Cubic ScPt2 from first principles

ScPt2 was derived from ScNi2 (Fd-3m) by replacing Ni by Pt.

The geometry is from PBEsol (VASP, 450 eV cutoff) under symmetry constraints. Values from the machine-learned potential PET-OMAD-S and LDA (Quantum ESPRESSO) follow a separate relaxation.

Computing times, on virtual CPUs of a shared Intel Xeon server
Method | k-points | One run
PBEsol (VASP) | 9×9×9 | not given
LDA (Quantum ESPRESSO) | 9×9×9 | 1.9 min on 2 CPUs
r2SCAN (VASP) | 9×9×9 | not given
PET-OMAD-S | n/a | under 1 s on 1 CPU
One run is the wall time to compute the 6-atom cell from scratch, at fixed geometry with those k-points, plus any analysis of its bands, orbitals and charges, which differs between methods.

A machine-learned potential finds that this structure, once disturbed, distorts and gains at least 47 meV per atom. The density of states is a broadened average over interpolated bands, and can be 20% or more from the value at the Fermi level itself.

The crystal is cubic (Fd-3m). Its primitive cell in POSCAR format:
ScPt2
1.0
0 3.7127 3.7127
3.7127 0 3.7127
3.7127 3.7127 0
Sc Pt
2 4
Direct
0.75 0.75 0.75
0.5 0.5 0.5
0.125 0.625 0.125
0.125 0.125 0.625
0.625 0.125 0.125
0.125 0.125 0.125

Property | PBEsol | PET-OMAD-S | LDA
Formation energy (eV/atom) | −0.953 | n/a | n/a
Volume per atom (Å³) | 17.06 | 17.03 | 16.65
Bulk modulus (GPa) | 202 | 187 | 218
Density of states at E_F (states/eV per atom) | 0.82 | n/a | 0.81
Shear modulus (GPa) | 93 | 88 | 99
Debye temperature from elasticity (K) | 332 | 323 | 341
Highest phonon at Γ (cm⁻¹) | 269 | 274 | 280

It has no band gap in PBEsol, and the states at the Fermi level are mainly Pt d and Sc d.

At 0 K, PBEsol finds it unstable, with imaginary vibration at the zone centre (down to 58i cm⁻¹).